Relaxed structures: NiAl

A uniaxial stress strained NiAl along [111]. Positive strain is tensile. The atoms and the rest of the lattice relaxed, so that the only stress is the imposed one.

NiAl (Pm-3m), -2% uniaxial strain along [111], relaxed in PBE (VASP):
{"group": "R-3m", "cell": {"a": 4.106, "c": 4.909}, "sites": [["Al", "3b", 0, 0, 0.5], ["Ni", "3a", 0, 0, 0]]}

NiAl (Pm-3m), -1% uniaxial strain along [111], relaxed in PBE (VASP):
{"group": "R-3m", "cell": {"a": 4.098, "c": 4.959}, "sites": [["Al", "3b", 0, 0, 0.5], ["Ni", "3a", 0, 0, 0]]}

NiAl (Pm-3m), +1% uniaxial strain along [111], relaxed in PBE (VASP):
{"group": "R-3m", "cell": {"a": 4.082, "c": 5.059}, "sites": [["Al", "3b", 0, 0, 0.5], ["Ni", "3a", 0, 0, 0]]}

NiAl (Pm-3m), +2% uniaxial strain along [111], relaxed in PBE (VASP):
{"group": "R-3m", "cell": {"a": 4.074, "c": 5.109}, "sites": [["Al", "3b", 0, 0, 0.5], ["Ni", "3a", 0, 0, 0]]}

NiAl (Pm-3m), +2% uniaxial strain along [111], other dimensions held, relaxed in PBE (VASP):
{"group": "R-3m", "cell": {"a": 4.09, "c": 5.109}, "sites": [["Al", "3b", 0, 0, 0.5], ["Ni", "3a", 0, 0, 0]]}
